Relaxed structures: ZrOS

In ZrOS, one S atom in 8 was replaced by As or Se. All runs used one cell of 24 atoms, in which the atoms and the lattice relaxed.

ZrOS (P4/nmm), relaxed in PBE (GPAW):
{"group": "P4/nmm", "origin": 2, "cell": {"a": 3.603, "c": 6.385}, "sites": [["O", "2a", 0.25, 0.75, 0], ["S", "2c", 0.25, 0.25, 0.6271], ["Zr", "2c", 0.25, 0.25, 0.1959]]}

As substituting for S in ZrOS (P4/nmm), 1 in 8, spin-polarized, relaxed in r2SCAN (VASP):
{"group": "I4mm", "cell": {"a": 7.222, "c": 12.826}, "sites": [["As", "2a", 0, 0, 0.3034], ["O", "8d", 0, 0.2495, 0.5013], ["O", "8d", 0, 0.2527, 0.0003], ["S", "2a", 0, 0, 0.8154], ["S", "4b", 0, 0.5, 0.3143], ["S", "8c", 0.2498, 0.2498, 0.187], ["Zr", "2a", 0, 0, 0.0924], ["Zr", "2a", 0, 0, 0.5981], ["Zr", "4b", 0, 0.5, 0.0983], ["Zr", "8c", 0.2493, 0.2493, 0.9028]]}

As substituting for S in ZrOS (P4/nmm), 1 in 8, spin-polarized, relaxed in PBE (GPAW):
{"group": "I4mm", "cell": {"a": 7.226, "c": 12.844}, "sites": [["As", "2a", 0, 0, 0.3027], ["O", "8d", 0, 0.2496, 0.5014], ["O", "8d", 0, 0.2527, 0.0003], ["S", "2a", 0, 0, 0.8144], ["S", "4b", 0, 0.5, 0.3134], ["S", "8c", 0.2497, 0.2497, 0.1881], ["Zr", "2a", 0, 0, 0.0916], ["Zr", "2a", 0, 0, 0.598], ["Zr", "4b", 0, 0.5, 0.0983], ["Zr", "8c", 0.2494, 0.2494, 0.9028]]}

Se substituting for S in ZrOS (P4/nmm), 1 in 8, relaxed in r2SCAN (VASP):
{"group": "I4mm", "cell": {"a": 7.221, "c": 12.827}, "sites": [["O", "8d", 0, 0.2502, 0.0003], ["O", "8d", 0, 0.2507, 0.5001], ["S", "2a", 0, 0, 0.8152], ["S", "4b", 0, 0.5, 0.3148], ["S", "8c", 0.2485, 0.2485, 0.6852], ["Se", "2a", 0, 0, 0.3118], ["Zr", "2a", 0, 0, 0.0948], ["Zr", "2a", 0, 0, 0.5977], ["Zr", "4b", 0, 0.5, 0.0985], ["Zr", "8c", 0.2484, 0.2484, 0.9028]]}

Se substituting for S in ZrOS (P4/nmm), 1 in 8, relaxed in PBE (GPAW):
{"group": "I4mm", "cell": {"a": 7.226, "c": 12.844}, "sites": [["O", "8d", 0, 0.2502, 0.0003], ["O", "8d", 0, 0.2507, 0.5002], ["S", "2a", 0, 0, 0.8142], ["S", "4b", 0, 0.5, 0.314], ["S", "8c", 0.2486, 0.2486, 0.6861], ["Se", "2a", 0, 0, 0.311], ["Zr", "2a", 0, 0, 0.0944], ["Zr", "2a", 0, 0, 0.5976], ["Zr", "4b", 0, 0.5, 0.0984], ["Zr", "8c", 0.2484, 0.2484, 0.9029]]}
